Computed properties of TaWCN (Pmm2)

The starting structure is that of WN (P-6m2), with 1/2 of the W replaced by Ta and 1/2 of the N replaced by C in one ordered arrangement.

VASP relaxed the cell in PBEsol, with PBE PAW potentials (C, N, Ta_pv, W_sv), a 520 eV cutoff, Gaussian smearing of 0.1 eV. A copy was also relaxed with the machine-learned potential MACE-MPA-0.

Computing times, on virtual CPUs of a shared server
Method | k-points | One run
PBEsol (VASP) | 14×14×8 | 96 s on 1 CPU
TPSS (VASP) | 14×14×8 | 4.3 min on 2 CPUs
MACE-MPA-0 | n/a | under 1 s on 1 CPU
One run is the wall time to compute the 4-atom cell from scratch, at fixed geometry with those k-points, plus any analysis of its bands, orbitals and charges, which differs between methods.

The density of states is a broadened average over interpolated bands, and can be 20% or more from the value at the Fermi level itself. The formation energy's elemental references include diamond-cubic C.

The crystal is orthorhombic (Pmm2). Its primitive cell in POSCAR format:
TaWCN
1.0
0 2.9207 0
2.8476 0 0
0 0 -5.052
C N Ta W
1 1 1 1
Direct
0.5 0 0.3364
0 0 0.8317
0.5 0.5 0.9995
0 0.5 0.499

Property | PBEsol | MACE-MPA-0
Formation energy (eV/atom) | −0.759 | −0.464
Volume per atom (Å³) | 10.50 | 10.57
Bulk modulus (GPa) | 384 | 301
Density of states at E_F (states/eV per atom) | 0.08 | n/a
Shear modulus (GPa) | 271 | 114
Highest phonon at Γ (cm⁻¹) | 684 | 446

It has no band gap in PBEsol, and the states at the Fermi level are mainly W d and Ta d.

At 0 K, PBEsol finds no imaginary vibration at the zone centre.